Relaxed structures: Ba3Ti2SnO9

One point defect at a time was put into Ba3Ti2SnO9: O vacancy (next to 2 Ti); Ti vacancy; O interstitial. The perfect cell has 30 atoms. Its lattice was held, and the atoms relaxed.

A neutral O vacancy (next to 2 Ti) in Ba3Ti2SnO9 (P-3m1), 30-atom cell, spin-polarized, relaxed in r2SCAN (VASP):
{"group": "C2/m", "cell": {"a": 9.903, "b": 5.717, "c": 14.009, "beta": 90.0}, "sites": [["Ba", "2a", 0, 0, 0], ["Ba", "2c", 0, 0, 0.5], ["Ba", "4i", 0.1641, 0.5, 0.1684], ["Ba", "4i", 0.1689, 0.5, 0.6623], ["O", "2d", 0, 0.5, 0.5], ["O", "4e", 0.25, 0.25, 0], ["O", "4f", 0.25, 0.25, 0.5], ["O", "4i", 0.1646, 0, 0.1649], ["O", "4i", 0.1739, 0, 0.6677], ["O", "8j", 0.0824, 0.2548, 0.335], ["O", "8j", 0.0839, 0.2589, 0.84], ["Sn", "4i", 0.0046, 0, 0.7486], ["Ti", "4i", 0.1641, 0.5, 0.42], ["Ti", "4i", 0.1795, 0.5, 0.9123]]}

A neutral O vacancy (next to 2 Ti) in Ba3Ti2SnO9 (P-3m1), 30-atom cell, spin-polarized, relaxed in PBEsol (VASP):
{"group": "C2/m", "cell": {"a": 9.85, "b": 5.687, "c": 13.937, "beta": 90.0}, "sites": [["Ba", "2a", 0, 0, 0], ["Ba", "2c", 0, 0, 0.5], ["Ba", "4i", 0.1645, 0.5, 0.8317], ["Ba", "4i", 0.1687, 0.5, 0.3381], ["O", "2d", 0, 0.5, 0.5], ["O", "4e", 0.25, 0.25, 0], ["O", "4f", 0.25, 0.25, 0.5], ["O", "4i", 0.1661, 0, 0.8352], ["O", "4i", 0.1745, 0, 0.3328], ["O", "8j", 0.0827, 0.2555, 0.6645], ["O", "8j", 0.0828, 0.2597, 0.1592], ["Sn", "4i", 0.0046, 0, 0.2513], ["Ti", "4i", 0.1643, 0.5, 0.5798], ["Ti", "4i", 0.1794, 0.5, 0.0873]]}

A neutral Ti vacancy in Ba3Ti2SnO9 (P-3m1), 30-atom cell, spin-polarized, relaxed in r2SCAN (VASP):
29
Lattice="5.7175 0 0 -2.8587 4.9515 0 0 0 14.0093" pbc="T T T"
Ba 0 0 0.111
Ba 2.859 1.65 2.282
O 0 1.563 2.395
O -1.506 4.17 2.395
O 1.506 4.17 2.395
Sn 0 0 3.696
Ba 0 3.301 4.639
O 1.473 0.85 4.825
O 4.245 0.85 4.825
O 2.859 3.251 4.825
Ti 2.859 1.65 5.899
O -1.422 2.48 7.041
O 1.422 2.48 7.041
O 0 4.943 7.041
Ba 0 0 7.053
Ti 0 3.301 8.124
Ba 2.859 1.65 9.238
O 0 1.704 9.296
O -1.383 4.1 9.296
O 1.383 4.1 9.296
Sn 0 0 10.424
O 1.439 0.831 11.611
O 4.279 0.831 11.611
O 2.859 3.29 11.611
Ba 0 3.301 11.711
Ti 2.859 1.65 12.566
O 2.859 0.247 13.919
O 1.644 2.352 13.919
O 4.074 2.352 13.919

A neutral O interstitial in Ba3Ti2SnO9 (P-3m1), 30-atom cell, relaxed in r2SCAN (VASP):
31
Lattice="5.7175 0 0 -2.8587 4.9515 0 0 0 14.0093" pbc="T T T"
O 1.459 2.466 0.032
O 0.06 4.934 0.009
Ti 0.192 3.303 1.118
O -1.632 3.712 1.632
O -0.005 1.728 2.349
O 1.41 4.144 2.334
Ba 2.822 1.668 2.391
O -1.307 4.354 2.882
Sn 5.551 0.135 3.671
O 4.086 0.94 4.764
O 2.703 3.356 4.841
O 1.308 0.952 4.891
Ba -0.067 3.348 4.883
Ti 2.729 1.743 5.967
O 2.792 0.043 7.085
Ba 5.632 0.057 7.102
O 1.372 2.522 7.116
O 4.219 2.523 7.071
Ti -0.069 3.352 8.23
O -0.061 1.722 9.342
O -1.447 4.132 9.34
O 1.347 4.132 9.334
Ba 2.8 1.679 9.373
Sn 5.681 0.019 10.527
O 4.164 0.817 11.645
O 1.402 0.848 11.725
Ba -0.018 3.319 11.691
O 2.801 3.265 11.709
Ti 2.928 1.661 12.854
O 4.333 2.372 13.822
Ba -0.008 0.075 13.911

A neutral O interstitial in Ba3Ti2SnO9 (P-3m1), 30-atom cell, relaxed in PBEsol (VASP):
31
Lattice="5.687 0 0 -2.8435 4.9251 0 0 0 13.9368" pbc="T T T"
O 1.454 2.457 0.029
O 0.055 4.92 0.015
Ti 0.184 3.285 1.113
O -1.641 3.674 1.605
O 0.001 1.724 2.33
O 1.407 4.121 2.315
Ba 2.8 1.655 2.389
O -1.292 4.308 2.85
Sn 5.524 0.132 3.651
O 4.059 0.94 4.74
O 2.684 3.334 4.824
O 1.306 0.943 4.866
Ba -0.063 3.329 4.863
Ti 2.723 1.734 5.944
O 2.781 0.042 7.046
O 4.196 2.507 7.033
Ba 5.607 0.057 7.066
O 1.362 2.505 7.082
Ti -0.063 3.336 8.186
O -0.064 1.719 9.291
Ba 2.786 1.672 9.33
O -1.437 4.112 9.287
O 1.339 4.109 9.279
Sn 5.651 0.021 10.476
O 4.128 0.811 11.585
Ba -0.019 3.305 11.633
O 1.397 0.852 11.673
O 2.783 3.246 11.654
Ti 2.907 1.654 12.799
O -1.358 2.364 13.746
Ba -0.015 0.08 13.835
